Cubic YP6 from first principles

This crystal was modelled from YB6 (Pm-3m) by replacing B by P.

Method
We optimised the atoms and lattice with plane-wave r2SCAN in VASP, keeping the symmetry. For comparison we relaxed it with PBEsol (VASP), the machine-learned potential PET-OMat-S and LDA (Quantum ESPRESSO).

Computing times, on virtual CPUs of a shared server
Method | k-points | One run
r2SCAN (VASP) | 8×8×8 | not given
r2SCAN (GPAW) | 8×8×8 | 3.5 min on 2 CPUs
PBEsol (VASP) | 8×8×8 | not given
LDA (Quantum ESPRESSO) | 8×8×8 | not given
SCAN (GPAW) | 8×8×8 | 4.8 min on 2 CPUs
PET-OMat-S | n/a | under 1 s on 1 CPU
One run is the wall time to compute the 7-atom cell from scratch, at fixed geometry with those k-points, plus any analysis of its bands, orbitals and charges, which differs between methods.

A machine-learned potential finds that this structure, once disturbed, distorts and gains at least 1038 meV per atom. The density of states is a broadened average over interpolated bands, and can be 20% or more from the value at the Fermi level itself. The orbitals' densities at the program's own Fermi level add up to more than the r2SCAN density of states. Two such values in three are over 10% too low, and some by half. The formation energy's elemental references include orthorhombic P.

Structure
The crystal is cubic (Pm-3m). Its primitive cell in extended XYZ format, in Å:
7
Lattice="5.6315 0 0 0 5.6315 0 0 0 5.6315" pbc="T T T"
P 4.62 2.816 2.816
P 1.012 2.816 2.816
P 2.816 2.816 4.62
P 2.816 2.816 1.012
P 2.816 1.012 2.816
P 2.816 4.62 2.816
Y 0 0 0

Properties
Property | r2SCAN | PBEsol | PET-OMat-S | LDA
Formation energy (eV/atom) | 0.968 | 0.856 | 0.840 | 0.874
Volume per atom (Å³) | 25.51 | 24.71 | 26.32 | 24.29
Density of states at E_F (states/eV per atom) | 0.70 | 0.62 | n/a | 0.60
Highest phonon at Γ (cm⁻¹) | n/a | 495 | 543 | n/a

It has no band gap in r2SCAN, and the states at the Fermi level are mainly Y d and P p.

Stability
At 0 K, PBEsol finds it unstable against strain. In r2SCAN it is unstable against its elements.